Relaxed structures: Si

In pure Si, one Si atom in 32 was replaced by Ga, As or Sb. All runs used one cell of 32 atoms, in which the atoms and the lattice relaxed.

Ga substituting for Si in Si (Fd-3m), 1 in 32, relaxed in PBE (GPAW) (doubtful):
{"group": "I-43m", "cell": {"a": 10.972}, "sites": [["Ga", "2a", 0, 0, 0], ["Si", "6b", 0, 0, 0.5], ["Si", "8c", 0.1275, 0.1275, 0.8725], ["Si", "24g", 0.001, 0.2507, 0.7493], ["Si", "24g", 0.1242, 0.1242, 0.3746]]}

Sb substituting for Si in Si (Fd-3m), 1 in 32, relaxed in PBE (GPAW):
{"group": "I-43m", "cell": {"a": 11.003}, "sites": [["Sb", "2a", 0, 0, 0], ["Si", "6b", 0, 0, 0.5], ["Si", "8c", 0.1357, 0.1357, 0.8643], ["Si", "24g", 0.0012, 0.2527, 0.2527], ["Si", "24g", 0.1238, 0.1238, 0.3753]]}
